MnPtSb (P-43m)

MnPtSb was built from MnPtSb (F-43m) by rearranging the Mn and Sb atoms into a pattern of space group P-43m.

We optimised the atoms and lattice with plane-wave PBEsol in VASP, keeping the symmetry. We then ran SCAN (VASP) on the result. For comparison we relaxed it with the machine-learned potential PET-OMat-S.

Computing times, on virtual CPUs of a shared Intel Xeon server
Method | k-points | One run
PBEsol (VASP) | 5×5×5 | 3.7 min on 2 CPUs
SCAN (VASP) | 5×5×5 | 8.5 min on 2 CPUs
PET-OMat-S | n/a | under 1 s on 1 CPU
One run is the wall time to compute the 12-atom cell from scratch, at fixed geometry with those k-points, plus any analysis of its bands, orbitals and charges, which differs between methods.

The formation energy's elemental references include antiferromagnetic fcc Mn. The density of states is a broadened average over interpolated bands, and can be 20% or more from the value at the Fermi level itself. Bulk MnPtSb (P-43m order) was computed with parallel spins. At its relaxed geometry under PBEsol, one antiparallel start ends about 80 meV per magnetic atom higher, and no other order was tried.

Cubic, P-43m (No. 215), with a = 6.198 Å
Mn 3c (0, 1/2, 1/2), 1b (1/2, 1/2, 1/2)
Sb 1a (0, 0, 0), 3d (0, 0, 1/2)
Pt 4e (0.261, 0.261, 0.739)

Property | Method and value
Formation energy (eV/atom) | PBEsol gives −0.074, PET-OMat-S gives −0.193
Spin moment per atom (μB) | PBEsol gives 1.30, SCAN gives 1.44
Volume per atom (Å³) | PBEsol gives 19.84, PET-OMat-S gives 20.67
Bulk modulus (GPa) | PET-OMat-S gives 100
Density of states within 0.4 eV of E_F (states/eV per atom) | PBEsol gives 0.59, SCAN gives 0.51

It has no band gap in PBEsol, and the states at the Fermi level are mainly Mn d and Pt d.

A sample of this composition has been made, with a cell that fits F-43m (Singh et al., 2024).

At 0 K, PET-OMat-S finds no imaginary vibration at the zone centre. In PBEsol another ordering, of space group F-43m, lies 225 meV/atom lower.